Hf2TaGe2 (P4/mbm)

The starting structure is a calculated one from the Alexandria database (agm002979878).

Method
Structure relaxed by r2SCAN in the program VASP. Relaxed separately: PBEsol (GPAW) and the machine-learned potential SevenNet-0.

Computing times, on virtual CPUs of a shared Intel Xeon server
Method | k-points | One run
r2SCAN (VASP) | 5×5×8 | not given
r2SCAN (GPAW) | 5×5×8 | 75 s on 8 CPUs
PBEsol (GPAW) | 5×5×8 | 1.7 min on 2 CPUs
SevenNet-0 | n/a | under 1 s on 1 CPU
One run is the wall time to compute the 10-atom cell from scratch, at fixed geometry with those k-points, plus any analysis of its bands, orbitals and charges, which differs between methods.

The density of states is a broadened average over interpolated bands, and can be 20% or more from the value at the Fermi level itself.

Properties
Property | r2SCAN | PBEsol | SevenNet-0
Formation energy (eV/atom) | −0.708 | −0.710 | −0.625
Volume per atom (Å³) | 17.80 | 17.61 | 18.10
Bulk modulus (GPa) | n/a | 168 | 155
Density of states at E_F (states/eV per atom) | 0.35 | 0.39 | n/a
Shear modulus (GPa) | n/a | 104 | 45
Debye temperature from elasticity (K) | n/a | 360 | 243
Highest phonon at Γ (cm⁻¹) | n/a | 280 | 218

It has no band gap in r2SCAN, and the states at the Fermi level are mainly Hf d and Ta d.

Stability
At 0 K, PBEsol finds no imaginary vibration at the zone centre.

Structure
The crystal is tetragonal, P4/mbm (No. 127), with a = 6.913 Å, c = 3.724 Å. Its sites are Ge 4h (0.131, 0.369, 1/2); Hf 4g (0.327, 0.173, 0); Ta 2b (0, 0, 1/2).